Relaxed structures: ScNiSn

One point defect at a time was put into ScNiSn: Sn-on-Sc antisite; Ni vacancy (next to 3 Sc and 6 Sn); Sn vacancy. The perfect cell has 27 atoms. Its lattice was held, and the atoms relaxed.

ScNiSn (P-62m), relaxed in r2SCAN:
{"group": "P-62m", "cell": {"a": 7.141, "c": 3.58}, "sites": [["Ni", "1a", 0, 0, 0], ["Ni", "2d", "1/3", "2/3", 0.5], ["Sc", "3f", 0, 0.6027, 0], ["Sn", "3g", 0, 0.269, 0.5]]}

ScNiSn (P-62m), relaxed in PBEsol:
{"group": "P-62m", "cell": {"a": 7.112, "c": 3.528}, "sites": [["Ni", "1a", 0, 0, 0], ["Ni", "2d", "1/3", "2/3", 0.5], ["Sc", "3f", 0, 0.603, 0], ["Sn", "3g", 0, 0.2696, 0.5]]}

A neutral Sn-on-Sc antisite in ScNiSn (P-62m), 27-atom cell, relaxed in r2SCAN:
27
Lattice="-3.5704 6.1842 3.5803 -3.5704 -6.1842 3.5803 7.1409 0 3.5803" pbc="T T T"
Sn -0.944 1.634 1.818
Sn -0.976 -1.647 1.853
Sn 1.914 0.022 1.853
Sc -2.193 -3.768 3.58
Sc 1.405 -2.434 3.622
Sc 4.36 0.015 3.58
Sc -2.877 0.099 3.577
Sc 1.353 2.541 3.577
Sc -2.15 3.724 3.617
Ni -3.565 6.174 3.589
Ni -0.015 0.026 3.652
Ni -3.65 -2.076 5.238
Ni 3.623 2.123 5.238
Ni 0.029 -4.111 5.345
Ni 3.546 -2.081 5.345
Sn -1.056 -1.671 5.273
Sn 1.975 0.079 5.273
Sn -5.22 0.01 5.403
Sn -0.964 1.669 5.446
Sn 2.601 4.525 5.403
Ni -3.569 2.068 5.539
Ni -0.006 4.125 5.539
Sn 1.432 -2.48 7.066
Ni 0.076 -0.131 7.071
Sc -2.867 -0.08 7.171
Sc 1.503 2.443 7.171
Sn -0.906 1.569 8.837

A neutral Sn-on-Sc antisite in ScNiSn (P-62m), 27-atom cell, relaxed in PBEsol:
27
Lattice="-3.5561 6.1593 3.5284 -3.5561 -6.1593 3.5284 7.1121 0 3.5284" pbc="T T T"
Ni 0.001 -0.003 0.008
Sn -0.975 -1.641 1.824
Sn 1.909 0.024 1.824
Sn -0.94 1.628 1.809
Sc -2.2 -3.749 3.523
Sc 4.347 0.03 3.523
Sc -2.864 0.091 3.536
Sc 1.353 2.526 3.536
Sc 1.395 -2.416 3.569
Ni -0.012 0.021 3.616
Sc -2.145 3.715 3.562
Ni 0.024 -4.103 5.232
Ni -3.636 -2.068 5.189
Ni 3.541 -2.073 5.232
Sn -1.057 -1.682 5.201
Sn 1.985 0.074 5.201
Ni 3.609 2.115 5.189
Sn -5.199 0.014 5.323
Sn 2.587 4.509 5.323
Sn -0.965 1.672 5.368
Ni -3.557 2.062 5.469
Ni -0.007 4.111 5.469
Sn 1.432 -2.48 6.963
Ni 0.075 -0.129 6.952
Sc -2.855 -0.087 7.062
Sc 1.503 2.429 7.062
Sn -0.905 1.568 8.69

A neutral Ni vacancy (next to 3 Sc and 6 Sn) in ScNiSn (P-62m), 27-atom cell, relaxed in r2SCAN:
{"group": "R3m", "cell": {"a": 12.368, "c": 10.741}, "sites": [["Ni", "3a", 0, 0, 0.3264], ["Ni", "3a", 0, 0, 0.676], ["Ni", "18c", 0.0019, 0.3344, 0.1665], ["Sc", "9b", 0.0609, 0.5305, 0.6666], ["Sc", "9b", 0.0692, 0.5346, 0.3367], ["Sc", "9b", 0.0708, 0.5354, 0.9969], ["Sn", "9b", 0.1755, 0.0878, 0.5024], ["Sn", "9b", 0.1775, 0.0888, 0.1582], ["Sn", "9b", 0.1809, 0.0904, 0.8386]]}

A neutral Ni vacancy (next to 3 Sc and 6 Sn) in ScNiSn (P-62m), 27-atom cell, relaxed in PBEsol:
{"group": "R3m", "cell": {"a": 12.319, "c": 10.585}, "sites": [["Ni", "3a", 0, 0, 0.3261], ["Ni", "3a", 0, 0, 0.6766], ["Ni", "18c", 0.0019, 0.3344, 0.1665], ["Sc", "9b", 0.0597, 0.5299, 0.6661], ["Sc", "9b", 0.0699, 0.535, 0.3369], ["Sc", "9b", 0.0708, 0.5354, 0.9971], ["Sn", "9b", 0.1755, 0.0877, 0.5026], ["Sn", "9b", 0.1766, 0.0883, 0.1564], ["Sn", "9b", 0.1804, 0.0902, 0.8402]]}

A neutral Sn vacancy in ScNiSn (P-62m), 27-atom cell, relaxed in r2SCAN:
26
Lattice="-3.5704 6.1842 3.5803 -3.5704 -6.1842 3.5803 7.1409 0 3.5803" pbc="T T T"
Ni 0.019 -0.032 0.049
Sn -0.942 -1.667 1.78
Sn 1.915 -0.018 1.78
Ni 0.035 -0.06 3.536
Sc -2.79 0.024 3.531
Sc 1.375 2.428 3.531
Sc -2.11 3.654 3.492
Sc -2.162 -3.711 3.633
Sc 1.461 -2.53 3.57
Sc 4.295 0.017 3.633
Sn -0.951 1.647 5.268
Ni -3.573 2.059 5.275
Ni 0.004 4.124 5.275
Ni -3.524 -1.923 5.36
Sn -0.912 -1.657 5.397
Sn -5.25 0.038 5.357
Sn 1.891 -0.039 5.397
Ni 3.427 2.09 5.36
Sn 2.592 4.565 5.357
Sn 2.617 -4.533 5.479
Ni -0.004 -4.131 5.472
Ni 3.579 -2.062 5.472
Sc -2.841 0.051 7.149
Sc 1.377 2.486 7.149
Ni -0.027 0.047 7.166
Sc 1.461 -2.53 7.261

A neutral Sn vacancy in ScNiSn (P-62m), 27-atom cell, relaxed in PBEsol:
26
Lattice="-3.5561 6.1593 3.5284 -3.5561 -6.1593 3.5284 7.1121 0 3.5284" pbc="T T T"
Ni 0 0 0.095
Sn -0.952 -1.682 1.755
Sn 1.932 -0.017 1.755
Ni 0.009 -0.015 3.432
Sc -2.088 3.617 3.443
Sc 1.452 -2.516 3.509
Sc -2.797 0.032 3.474
Sc 1.371 2.439 3.474
Sc -2.184 -3.697 3.592
Sc 4.293 0.043 3.592
Sn -0.943 1.633 5.203
Ni -3.555 2.042 5.227
Ni 0.009 4.1 5.227
Ni -3.508 -1.924 5.286
Sn -0.902 -1.641 5.29
Sn -5.233 0.031 5.308
Sn 1.872 -0.04 5.29
Ni 3.421 2.076 5.286
Sn 2.589 4.547 5.308
Sn 2.607 -4.516 5.385
Ni 0.002 -4.107 5.359
Ni 3.556 -2.055 5.359
Sc -2.817 0.031 7.047
Sc 1.382 2.455 7.047
Ni -0.018 0.031 7.064
Sc 1.457 -2.524 7.153
